Relaxed structures: CdZn7S6Te2

Biaxial strain was applied to CdZn7S6Te2 in the (11-20) plane. Positive strain is tensile. Indices refer to the conventional cell of the ordered crystal (P3m1). The atoms and the rest of the lattice relaxed, so that the only stress is the imposed one.

CdZn7S6Te2 (P3m1), +0.5% biaxial strain in the (11-20) plane, relaxed in PBEsol (VASP):
{"group": "Cm", "cell": {"a": 6.883, "b": 3.938, "c": 26.103, "beta": 90.0}, "sites": [["Cd", "2a", 0.4985, 0.5, 0.3768], ["S", "2a", 0.0024, 0, 0.6462], ["S", "2a", 0.1663, 0.5, 0.905], ["S", "2a", 0.1667, 0.5, 0.4148], ["S", "2a", 0.331, 0, 0.1634], ["S", "2a", 0.3345, 0, 0.5303], ["S", "2a", 0.4997, 0.5, 0.28], ["Te", "2a", 0.3337, 0, 0.7777], ["Te", "2a", 0.4988, 0.5, 0.0361], ["Zn", "2a", 0.0017, 0, 0.7347], ["Zn", "2a", 0.1669, 0.5, 0.9933], ["Zn", "2a", 0.167, 0.5, 0.5037], ["Zn", "2a", 0.3323, 0, 0.2529], ["Zn", "2a", 0.3338, 0, 0.8783], ["Zn", "2a", 0.3348, 0, 0.6196], ["Zn", "2a", 0.4987, 0.5, 0.1367]]}

CdZn7S6Te2 (P3m1), +1% biaxial strain in the (11-20) plane, relaxed in PBEsol (VASP):
{"group": "Cm", "cell": {"a": 6.917, "b": 3.921, "c": 26.233, "beta": 90.0}, "sites": [["Cd", "2a", 0.4971, 0.5, 0.3767], ["S", "2a", 0.0055, 0, 0.6464], ["S", "2a", 0.1661, 0.5, 0.9051], ["S", "2a", 0.1669, 0.5, 0.4149], ["S", "2a", 0.3276, 0, 0.1635], ["S", "2a", 0.3362, 0, 0.5304], ["S", "2a", 0.4985, 0.5, 0.2801], ["Te", "2a", 0.3349, 0, 0.7778], ["Te", "2a", 0.497, 0.5, 0.0361], ["Zn", "2a", 0.0046, 0, 0.7346], ["Zn", "2a", 0.1667, 0.5, 0.9932], ["Zn", "2a", 0.1678, 0.5, 0.5036], ["Zn", "2a", 0.3303, 0, 0.2529], ["Zn", "2a", 0.3344, 0, 0.8783], ["Zn", "2a", 0.337, 0, 0.6194], ["Zn", "2a", 0.4961, 0.5, 0.1366]]}

CdZn7S6Te2 (P3m1), +1.5% biaxial strain in the (11-20) plane, relaxed in PBEsol (VASP):
{"group": "Cm", "cell": {"a": 6.951, "b": 3.904, "c": 26.363, "beta": 90.0}, "sites": [["Cd", "2a", 0.4958, 0.5, 0.3767], ["S", "2a", 0.0093, 0, 0.6465], ["S", "2a", 0.1657, 0.5, 0.9052], ["S", "2a", 0.167, 0.5, 0.415], ["S", "2a", 0.3236, 0, 0.1636], ["S", "2a", 0.3381, 0, 0.5305], ["S", "2a", 0.4965, 0.5, 0.2802], ["Te", "2a", 0.3369, 0, 0.7778], ["Te", "2a", 0.4952, 0.5, 0.0362], ["Zn", "2a", 0.0084, 0, 0.7344], ["Zn", "2a", 0.1665, 0.5, 0.9931], ["Zn", "2a", 0.1688, 0.5, 0.5034], ["Zn", "2a", 0.3275, 0, 0.2528], ["Zn", "2a", 0.3349, 0, 0.8782], ["Zn", "2a", 0.3399, 0, 0.6192], ["Zn", "2a", 0.4929, 0.5, 0.1367]]}

CdZn7S6Te2 (P3m1), +1.5% biaxial strain in the (11-20) plane, other dimensions held, relaxed in PBEsol (VASP):
{"group": "Cm", "cell": {"a": 6.951, "b": 3.954, "c": 26.363, "beta": 90.0}, "sites": [["Cd", "2a", 0.4977, 0.5, 0.377], ["S", "2a", 0.0042, 0, 0.6464], ["S", "2a", 0.1663, 0.5, 0.9052], ["S", "2a", 0.1668, 0.5, 0.4148], ["S", "2a", 0.329, 0, 0.1635], ["S", "2a", 0.3355, 0, 0.5304], ["S", "2a", 0.4989, 0.5, 0.2802], ["Te", "2a", 0.3343, 0, 0.7776], ["Te", "2a", 0.4978, 0.5, 0.0359], ["Zn", "2a", 0.0034, 0, 0.7347], ["Zn", "2a", 0.1669, 0.5, 0.9934], ["Zn", "2a", 0.1675, 0.5, 0.5035], ["Zn", "2a", 0.3311, 0, 0.2529], ["Zn", "2a", 0.3342, 0, 0.8783], ["Zn", "2a", 0.3362, 0, 0.6194], ["Zn", "2a", 0.497, 0.5, 0.1366]]}
